Relaxed structures: Sc3In2GaN6

In Sc3In2GaN6, one Sc atom in 12 (site 3 of 3) was replaced by Zr or Cd. All runs used one cell of 48 atoms, in which the atoms and the lattice relaxed.

Sc3In2GaN6 (Pm), relaxed in r2SCAN:
{"group": "Pm", "cell": {"a": 4.539, "b": 4.535, "c": 7.11, "beta": 108.61}, "sites": [["Ga", "1b", 0.8364, 0.5, 0.6727], ["In", "1a", 0.6678, 0, 0.3356], ["In", "1b", 0.1686, 0.5, 0.3371], ["N", "1a", 0.165, 0, 0.3299], ["N", "1a", 0.4953, 0, 0.9906], ["N", "1a", 0.8359, 0, 0.6719], ["N", "1b", 0.3371, 0.5, 0.6743], ["N", "1b", 0.6781, 0.5, 0.3563], ["N", "1b", 0.9929, 0.5, 0.9858], ["Sc", "1a", 0.332, 0, 0.664], ["Sc", "1a", 0.9962, 0, 0.9923], ["Sc", "1b", 0.4947, 0.5, 0.9894]]}

Sc3In2GaN6 (started in Pm), relaxed in PBEsol (doubtful: it relaxed to a cell whose proportions differ from the given one's by over 8%):
{"group": "Amm2", "cell": {"a": 4.516, "b": 4.52, "c": 13.433}, "sites": [["Ga", "2b", 0.5, 0, 0.8367], ["In", "2a", 0, 0, 0.6675], ["In", "2b", 0.5, 0, 0.1685], ["N", "2a", 0, 0, 0.1647], ["N", "2a", 0, 0, 0.4945], ["N", "2a", 0, 0, 0.8362], ["N", "2b", 0.5, 0, 0.3376], ["N", "2b", 0.5, 0, 0.6783], ["N", "2b", 0.5, 0, 0.9933], ["Sc", "2a", 0, 0, 0.3319], ["Sc", "2a", 0, 0, 0.9961], ["Sc", "2b", 0.5, 0, 0.4947]]}

Sc3In2GaN6 (Pm), relaxed in r2SCAN+rVV10:
{"group": "Pm", "cell": {"a": 4.528, "b": 4.524, "c": 7.094, "beta": 108.61}, "sites": [["Ga", "1b", 0.8356, 0.5, 0.6727], ["In", "1a", 0.6677, 0, 0.3355], ["In", "1b", 0.1684, 0.5, 0.3369], ["N", "1a", 0.1649, 0, 0.3298], ["N", "1a", 0.4954, 0, 0.9907], ["N", "1a", 0.836, 0, 0.6717], ["N", "1b", 0.3378, 0.5, 0.6742], ["N", "1b", 0.6779, 0.5, 0.3556], ["N", "1b", 0.9931, 0.5, 0.986], ["Sc", "1a", 0.3318, 0, 0.664], ["Sc", "1a", 0.9963, 0, 0.9926], ["Sc", "1b", 0.495, 0.5, 0.9902]]}

Zr substituting for Sc (site 3 of 3) in Sc3In2GaN6 (Pm), 1 in 12, relaxed in r2SCAN:
48
Lattice="-4.5397 2.2811 6.7269 -4.5397 -2.2811 -6.7269 0 -6.8501 6.7292" pbc="T T T"
N -4.54 -2.287 -4.501
Sc -4.54 -6.82 -2.25
N -4.54 -4.558 -2.212
Zr -4.54 -2.272 -2.23
N -4.54 -6.848 -0.065
N -4.54 -2.288 -0.089
Sc -4.54 -4.592 -0.034
Sc -6.834 -2.281 -0.04
Sc -2.246 -2.281 -0.04
In -4.54 -6.838 2.244
N -4.54 -4.567 2.224
In -6.798 0.007 2.249
N -4.54 -0.011 2.22
In -2.282 0.007 2.249
In -6.811 -4.56 2.255
In -2.268 -4.56 2.255
In -4.54 -2.288 2.255
N -6.809 -6.86 2.417
N -2.27 -6.86 2.417
N -6.807 -2.288 2.373
N -2.273 -2.288 2.373
N -4.54 -6.887 4.517
Ga -6.85 -6.713 4.535
Ga -2.229 -6.713 4.535
N -6.809 -4.616 4.528
Sc -4.54 -4.553 4.479
N -2.27 -4.616 4.528
N -4.54 -2.302 4.512
Ga -6.777 -2.221 4.536
Ga -2.302 -2.221 4.536
N -6.825 -0.11 4.535
N -2.255 -0.11 4.535
Sc -4.54 -0.003 4.483
N -6.814 -6.857 6.624
N -2.266 -6.857 6.624
N -6.806 -2.303 6.64
N -2.273 -2.303 6.64
Sc -4.54 -6.828 6.688
Sc -6.809 -4.557 6.665
N -4.54 -4.575 6.662
Sc -2.27 -4.557 6.665
Sc -4.54 -2.299 6.685
N -4.54 -0.006 6.653
In -4.54 -4.566 8.981
N -4.54 -2.285 8.955
In -4.54 -0.015 8.97
N -4.54 -4.573 11.237
Sc -4.54 -4.565 13.397

Zr substituting for Sc (site 3 of 3) in Sc3In2GaN6 (Pm), 1 in 12, relaxed in PBEsol (doubtful: it relaxed to a cell whose proportions differ from the given one's by over 8%):
48
Lattice="-4.5226 2.2666 6.7089 -4.5226 -2.2666 -6.7089 0 -6.8052 6.7108" pbc="T T T"
N -4.523 -2.27 -4.495
Sc -4.523 -6.784 -2.245
N -4.523 -4.523 -2.201
N -6.77 -2.336 -2.179
Zr -4.523 -2.261 -2.226
N -2.275 -2.336 -2.179
N -4.523 -6.802 -0.08
N -4.523 -2.272 -0.097
Sc -4.523 -4.56 -0.035
Sc -6.806 -2.268 -0.043
Sc -2.239 -2.268 -0.043
In -4.523 -6.794 2.231
N -4.523 -4.536 2.213
In -4.523 -2.272 2.246
In -6.773 0.005 2.242
N -4.523 -0.009 2.211
In -2.273 0.005 2.242
In -6.786 -4.534 2.25
In -2.26 -4.534 2.25
N -6.782 -6.813 2.414
N -2.263 -6.813 2.414
N -6.782 -2.269 2.376
N -2.263 -2.269 2.376
N -4.523 -6.835 4.509
Ga -6.819 -6.716 4.529
Ga -2.226 -6.716 4.529
N -6.783 -4.561 4.521
N -2.262 -4.561 4.521
Sc -4.523 -4.529 4.466
N -4.523 -2.281 4.504
Ga -6.754 -2.241 4.529
Ga -2.292 -2.241 4.529
Sc -4.523 -0.003 4.471
N -6.788 -6.808 6.614
N -2.258 -6.808 6.614
Sc -6.784 -4.53 6.639
N -4.523 -4.544 6.63
Sc -2.262 -4.53 6.639
N -6.781 -2.282 6.626
N -2.264 -2.282 6.626
N -4.523 -0.004 6.623
Sc -4.523 -6.782 6.67
Sc -4.523 -2.281 6.664
N -4.523 -2.268 8.926
In -4.523 -0.013 8.94
In -4.523 -4.535 8.95
N -4.523 -4.54 11.21
Sc -4.523 -4.533 13.36

Zr substituting for Sc (site 3 of 3) in Sc3In2GaN6 (Pm), 1 in 12, relaxed in r2SCAN+rVV10:
48
Lattice="-4.5297 2.2736 6.7136 -4.5297 -2.2736 -6.7136 0 -6.827 6.7157" pbc="T T T"
N -4.53 -2.278 -4.493
Sc -4.53 -6.801 -2.246
N -4.53 -4.541 -2.208
Zr -4.53 -2.266 -2.227
N -4.53 -6.825 -0.065
N -4.53 -2.28 -0.087
Sc -4.53 -4.576 -0.033
Sc -6.818 -2.274 -0.036
Sc -2.242 -2.274 -0.036
In -4.53 -6.815 2.238
N -4.53 -4.551 2.218
In -6.796 -4.546 2.25
In -2.263 -4.546 2.25
In -4.53 -2.28 2.249
In -6.782 0.006 2.243
N -4.53 -0.01 2.216
In -2.277 0.006 2.243
N -6.794 -6.836 2.408
N -2.266 -6.836 2.408
N -6.792 -2.279 2.367
N -2.267 -2.279 2.367
N -4.53 -6.859 4.507
Ga -6.833 -6.704 4.526
Ga -2.226 -6.704 4.526
N -6.794 -4.593 4.518
N -2.265 -4.593 4.518
Sc -4.53 -4.541 4.47
N -4.53 -2.292 4.503
Ga -6.762 -2.225 4.527
Ga -2.298 -2.225 4.527
N -6.808 -0.097 4.525
N -2.251 -0.097 4.525
Sc -4.53 -0.002 4.473
N -6.798 -6.833 6.613
N -2.261 -6.833 6.613
N -4.53 -4.559 6.65
N -6.791 -2.292 6.627
N -2.268 -2.292 6.627
N -4.53 -0.005 6.641
Sc -4.53 -6.805 6.677
Sc -6.794 -4.543 6.655
Sc -2.265 -4.543 6.655
Sc -4.53 -2.29 6.672
N -4.53 -2.277 8.936
In -4.53 -4.55 8.961
In -4.53 -0.015 8.951
N -4.53 -4.556 11.214
Sc -4.53 -4.55 13.372

Cd substituting for Sc (site 3 of 3) in Sc3In2GaN6 (Pm), 1 in 12, spin-polarized, relaxed in r2SCAN:
48
Lattice="-4.573 2.2953 6.7204 -4.5666 -2.2879 -6.7187 0.0042 -6.866 6.7166" pbc="T T T"
In -4.562 -4.578 -4.465
N -4.583 -2.283 -4.535
N -4.609 -4.703 -2.21
Cd -4.561 -2.301 -2.22
N -6.968 -2.053 -2.192
N -2.211 -2.09 -2.199
Sc -4.549 -4.567 -0.06
Sc -6.856 -2.273 -0.109
Sc -2.3 -2.276 -0.123
N -4.567 -6.875 -0.047
N -4.572 -2.275 0.068
In -6.855 -4.573 2.238
N -4.583 -4.56 2.206
In -2.289 -4.579 2.241
N -4.577 0.019 2.223
In -4.563 -6.863 2.271
N -6.861 -6.826 2.321
In -4.568 -2.276 2.311
In -6.864 -0.005 2.282
In -2.29 -0.004 2.297
N -2.295 -6.835 2.36
N -6.888 -2.287 2.419
N -2.289 -2.28 2.492
Ga -6.736 -6.889 4.505
Ga -2.151 -6.905 4.502
N -4.689 -6.732 4.512
N -6.877 -4.562 4.534
Sc -4.56 -4.582 4.475
N -2.298 -4.563 4.527
Ga -6.786 -2.481 4.519
Ga -2.087 -2.52 4.53
N -4.744 -2.276 4.519
Sc -4.575 0.012 4.459
N -2.303 -6.846 6.647
N -6.888 -2.251 6.607
N -2.297 -2.252 6.55
Sc -4.563 -6.859 6.661
N -6.864 -6.836 6.67
Sc -6.862 -4.602 6.694
N -4.575 -4.562 6.664
Sc -2.285 -4.608 6.692
Sc -4.569 -2.272 6.651
N -4.587 0.011 6.671
N -4.576 -2.293 8.915
In -4.562 -4.569 8.961
N -4.654 -4.542 11.237
Sc -4.54 -2.332 11.187
Sc -4.563 -4.571 13.397

Cd substituting for Sc (site 3 of 3) in Sc3In2GaN6 (Pm), 1 in 12, spin-polarized, relaxed in PBEsol (doubtful):
48
Lattice="-4.5438 2.2816 6.7039 -4.5393 -2.2769 -6.7025 0.0025 -6.8322 6.7013" pbc="T T T"
In -4.538 -4.556 -4.459
N -4.552 -2.271 -4.53
N -4.566 -4.68 -2.199
Cd -4.537 -2.292 -2.209
N -6.923 -2.067 -2.184
N -2.194 -2.103 -2.19
N -4.542 -6.842 -0.058
Sc -4.527 -4.545 -0.057
Sc -6.811 -2.263 -0.112
Sc -2.286 -2.266 -0.126
N -4.545 -2.262 0.069
In -2.277 -4.554 2.237
In -6.812 -4.549 2.236
N -4.553 -4.543 2.199
N -4.549 0.02 2.214
N -6.818 -6.796 2.321
In -4.538 -6.83 2.261
In -4.541 -2.268 2.302
In -6.821 -0.006 2.273
In -2.275 -0.004 2.285
N -2.281 -6.805 2.354
N -6.843 -2.276 2.421
N -2.271 -2.27 2.487
Sc -4.546 0.007 4.443
Ga -2.179 -6.86 4.496
Ga -6.718 -6.843 4.497
N -4.63 -6.704 4.506
N -6.831 -4.554 4.53
Sc -4.534 -4.556 4.463
N -2.281 -4.548 4.524
Ga -2.108 -2.48 4.525
Ga -6.768 -2.445 4.515
N -4.687 -2.269 4.512
N -2.279 -2.243 6.548
N -6.82 -6.807 6.65
Sc -4.537 -6.829 6.642
N -2.288 -6.815 6.634
N -4.547 -4.538 6.639
Sc -4.542 -2.265 6.638
N -6.842 -2.244 6.594
N -4.557 0.01 6.645
Sc -6.819 -4.577 6.674
Sc -2.271 -4.582 6.675
In -4.538 -4.549 8.937
N -4.548 -2.286 8.893
N -4.612 -4.529 11.216
Sc -4.521 -2.319 11.158
Sc -4.54 -4.554 13.361

Cd substituting for Sc (site 3 of 3) in Sc3In2GaN6 (Pm), 1 in 12, spin-polarized, relaxed in r2SCAN+rVV10:
48
Lattice="-4.5546 2.2873 6.7096 -4.5494 -2.2813 -6.7082 0.0035 -6.8449 6.7062" pbc="T T T"
In -4.546 -4.563 -4.459
N -4.564 -2.277 -4.53
N -4.585 -4.686 -2.207
Cd -4.545 -2.295 -2.216
N -6.935 -2.062 -2.19
N -2.205 -2.098 -2.194
Sc -4.535 -4.554 -0.058
Sc -6.828 -2.266 -0.103
Sc -2.291 -2.27 -0.115
N -4.551 -6.853 -0.048
N -4.555 -2.27 0.069
In -6.828 -4.558 2.235
In -2.281 -4.565 2.238
N -4.564 -4.548 2.203
N -4.56 0.018 2.218
N -6.833 -6.808 2.322
In -4.547 -6.843 2.265
In -4.551 -2.27 2.306
In -6.837 -0.005 2.276
In -2.281 -0.003 2.289
N -2.286 -6.817 2.354
N -6.859 -2.28 2.412
N -2.279 -2.273 2.479
Ga -6.718 -6.864 4.498
Ga -2.166 -6.883 4.496
N -4.652 -6.716 4.504
N -6.848 -4.553 4.526
Sc -4.544 -4.565 4.466
N -2.287 -4.548 4.52
Ga -6.771 -2.46 4.514
Ga -2.095 -2.497 4.521
N -4.712 -2.27 4.511
Sc -4.557 0.011 4.451
N -2.286 -2.248 6.547
N -2.294 -6.827 6.638
Sc -4.552 -2.266 6.643
N -6.858 -2.248 6.598
N -6.836 -6.818 6.654
Sc -4.547 -6.839 6.651
Sc -6.835 -4.585 6.683
Sc -2.277 -4.59 6.682
N -4.557 -4.548 6.655
N -4.568 0.009 6.661
In -4.546 -4.556 8.949
N -4.558 -2.287 8.902
N -4.634 -4.533 11.218
Sc -4.527 -2.325 11.168
Sc -4.548 -4.559 13.374
